Relaxed structures: CoPdTe4

One point defect at a time was put into strained CoPdTe4: Pd-on-Co antisite; Te vacancy (next to 2 Co and 1 Pd); B interstitial. The perfect cell has 24 atoms. Its lattice was held, and the atoms relaxed.

CoPdTe4 (P2/m), under -1.6% of biaxial strain in the (001) plane ({10-10} on the underlying hexagonal axes), relaxed in LDA:
{"group": "P2/m", "cell": {"a": 5.056, "b": 3.775, "c": 6.864, "beta": 91.56}, "sites": [["Co", "1a", 0, 0, 0], ["Pd", "1f", 0, 0.5, 0.5], ["Te", "2m", 0.2603, 0, 0.3142], ["Te", "2n", 0.2515, 0.5, 0.8504]]}

A neutral Pd-on-Co antisite in CoPdTe4 (P2/m), under -1.6% of biaxial strain in the (001) plane ({10-10} on the underlying hexagonal axes), 24-atom cell, relaxed in LDA:
{"group": "C2/m", "cell": {"a": 10.112, "b": 15.098, "c": 8.413, "beta": 125.36}, "sites": [["Co", "2b", 0, 0.5, 0], ["Co", "4g", 0, 0.2516, 0], ["Pd", "2a", 0, 0, 0], ["Pd", "8j", 0.2467, 0.3744, 0.4946], ["Te", "4i", 0.024, 0.5, 0.3113], ["Te", "4i", 0.0324, 0, 0.3363], ["Te", "8j", 0.0254, 0.2499, 0.3135], ["Te", "8j", 0.2004, 0.3758, 0.1477], ["Te", "8j", 0.211, 0.1322, 0.16]]}

A neutral Te vacancy (next to 2 Co and 1 Pd) in CoPdTe4 (P2/m), under -1.6% of biaxial strain in the (001) plane ({10-10} on the underlying hexagonal axes), 24-atom cell, relaxed in LDA:
23
Lattice="-4.908 0 -6.8333 5.2041 0 -6.8911 5.0561 -7.5492 -0.0289" pbc="T T T"
Co 0.295 -0.003 -13.714
Te 4.057 -5.662 -12.788
Te 1.579 -3.791 -11.617
Te 1.532 -0.003 -11.533
Pd 5.246 -5.662 -10.363
Pd 0.212 -1.928 -10.291
Te 4.014 -7.522 -9.026
Te 4.014 -3.801 -9.026
Te 1.469 -5.662 -7.874
Te 1.429 -1.854 -7.891
Co 0.146 -3.772 -6.852
Co 5.145 -3.693 -6.86
Co 0.089 -0.082 -6.831
Te 3.999 -5.662 -5.923
Te -1.164 -1.922 -5.819
Te 3.892 -1.853 -5.848
Te 6.487 -7.533 -4.784
Te 1.384 -3.772 -4.671
Pd 5.17 -5.662 -3.464
Pd 0.064 -1.847 -3.429
Te 3.768 -7.503 -2.175
Te 3.768 -3.82 -2.175
Te 1.281 -1.92 -1.029

A neutral B interstitial in CoPdTe4 (P2/m), under -1.6% of biaxial strain in the (001) plane ({10-10} on the underlying hexagonal axes), 24-atom cell, relaxed in LDA:
25
Lattice="-4.908 0 -6.8333 5.2041 0 -6.8911 5.0561 -7.5492 -0.0289" pbc="T T T"
Te 4.192 -5.632 -12.712
Te 1.566 -3.775 -11.668
Te 1.666 -0.02 -11.54
Pd 5.378 -5.662 -10.301
Pd 0.263 -1.946 -10.296
Te 3.849 -3.775 -9.355
Te -1.023 -0.019 -9.004
Te 1.54 -5.678 -7.936
Te 6.528 -5.619 -7.898
Te 1.54 -1.871 -7.936
Co 3.428 -3.775 -6.951
Co 5.284 -7.545 -6.87
Co 0.308 -3.775 -6.852
B 5.433 -3.775 -6.941
Co -4.828 -0.004 -6.812
Te -1.012 -1.917 -5.82
Te 3.869 -5.88 -5.739
Te 3.869 -1.67 -5.739
Te 6.574 -7.529 -4.706
Te 1.571 -3.775 -4.683
Pd 5.171 -5.603 -3.463
Pd 0.174 -1.887 -3.409
Te 3.885 -7.53 -2.171
Te 3.825 -3.775 -2.093
Te 1.324 -1.93 -1.007
